Computed properties of HfTaSe (P4/nmm)

The starting structure is a calculated one, made by putting other elements into a structure from the Materials Project or the Crystallography Open Database and relaxing it with the learned potential PET-OMat.

How was it computed?
We optimised the atoms and lattice with plane-wave r2SCAN+D3(BJ) in our DFT code, keeping the symmetry. We then ran the hybrid HSE06+D3(BJ) (our DFT code) on the result. For comparison we relaxed it with rVV10 (our DFT code).

Computing times, on virtual CPUs of a shared AMD EPYC server
Method | k-points | One run
r2SCAN+D3(BJ) (our DFT code) | 10×10×4 | 61 s on 1 CPU
r2SCAN+D3(BJ) (VASP) | 10×10×4 | not given
rVV10 (our DFT code) | 10×10×4 | 44 s on 1 CPU
r2SCAN+rVV10 (VASP) | 10×10×4 | not given
HSE06+D3(BJ) (our DFT code) | 10×10×4 | 49 s on 8 CPUs
HSE03 (our DFT code) | 10×10×4 | 54 s on 8 CPUs
One run is the wall time to compute the 6-atom cell from scratch, at fixed geometry with those k-points, plus any analysis of its bands, orbitals and charges, which differs between methods.

HSE06+D3(BJ) tends to make a metal's bands too wide and its moments too large, so a GGA is often nearer to measurement. The density of states is a broadened average over interpolated bands, and can be 20% or more from the value at the Fermi level itself.

Where are the atoms?
The crystal is tetragonal (P4/nmm). Its primitive cell in POSCAR format:
HfTaSe
1.0
3.4786 0 0
0 3.4786 0
0 0 9.7795
Se Hf Ta
2 2 2
Direct
0.5 0 0.6358
0 0.5 0.3642
0.5 0 0.2534
0 0.5 0.7466
0.5 0 0.9263
0 0.5 0.0737

What does the calculation predict?
Property | Method and value
Formation energy (eV/atom) | r2SCAN+D3(BJ) gives −0.874, rVV10 gives −0.694
Volume per atom (Å³) | r2SCAN+D3(BJ) gives 19.72, rVV10 gives 20.72
Bulk modulus (GPa) | rVV10 gives 71
Density of states at E_F (states/eV per atom) | r2SCAN+D3(BJ) gives 0.56, HSE06+D3(BJ) gives 0.48, rVV10 gives 0.67
Shear modulus (GPa) | rVV10 gives 46
Highest phonon at Γ (cm⁻¹) | rVV10 gives 190

It has no band gap in r2SCAN+D3(BJ), and the states at the Fermi level are mainly Ta d and Hf d. It has none in HSE06+D3(BJ) or HSE03 either.

What is known of its stability?
At 0 K, rVV10 finds no imaginary vibration at the zone centre.